Crystal record: Pd4In3Sn3 (Pm)

Pd4In3Sn3 was built from Ni2In3 (P-3m1) by making a 2 + 2 superlattice of In and Sn (11-20) planes, then replacing Ni by Pd, then rearranging the Sn and In atoms into a pattern of space group Pm.

How was it computed?
Our DFT code relaxed the cell in r2SCAN, with our DFT code's soft PAW datasets, plane waves to 500 eV, Gaussian smearing of 0.1 eV. That geometry also served for the hybrid HSE06 (our DFT code).

Computing times, on virtual CPUs of a shared AMD EPYC server
Method | k-points | One run
r2SCAN (our DFT code) | 5×4×3 | 2.9 min on 2 CPUs
r2SCAN (VASP) | 5×4×3 | not given
OFR2 (VASP) | 5×4×3 | not given
r2SCAN+D3(BJ) (our DFT code) | 5×4×3 | 1.7 min on 2 CPUs
HSE06 (our DFT code) | 5×4×3 | 2.9 min on 8 CPUs
One run is the wall time to compute the 20-atom cell from scratch, at fixed geometry with those k-points, plus any analysis of its bands, orbitals and charges, which differs between methods.

HSE06 tends to make a metal's bands too wide and its moments too large, so a GGA is often nearer to measurement. The density of states is a broadened average over interpolated bands, and can be 20% or more from the value at the Fermi level itself. The k-mesh alone can make changes of about 3% in the density of states, so its trend here is hardly resolved.

Where are the atoms?
The crystal is monoclinic (Pm). Its primitive cell in extended XYZ format, in Å:
20
Lattice="5.5776 0.0412 0 -0.0247 8.0078 0 0 0 9.1849" pbc="T T T"
Pd 4.642 5.417 0.022
Pd 4.659 5.373 4.615
Pd 4.619 1.421 2.346
Pd 4.619 1.421 6.884
Pd 0.851 2.699 0.022
Pd 0.862 2.645 4.615
Pd 0.83 6.722 2.285
Pd 0.83 6.722 6.945
Sn 5.424 0.084 0.022
Sn 5.498 8.045 4.615
Sn 1.896 5.388 0.022
Sn 1.904 1.345 2.27
Sn 1.904 1.345 6.959
Sn 3.59 2.768 4.615
In 5.559 4.081 2.32
In 5.559 4.081 6.909
In 1.891 5.381 4.615
In 3.6 2.782 0.022
In 3.56 6.688 2.359
In 3.56 6.688 6.87

What does the calculation predict?
Formation energy (eV/atom): r2SCAN gives −0.425
Volume per atom (Å³): r2SCAN gives 20.51
Density of states within 0.4 eV of E_F (states/eV per atom): r2SCAN gives 0.35, HSE06 gives 0.30

It has no band gap in r2SCAN. It has none in HSE06 either.

What is known of its stability?
At 0 K, the machine-learned potential PET-OMat-S finds no imaginary vibration in a supercell of 80 atoms.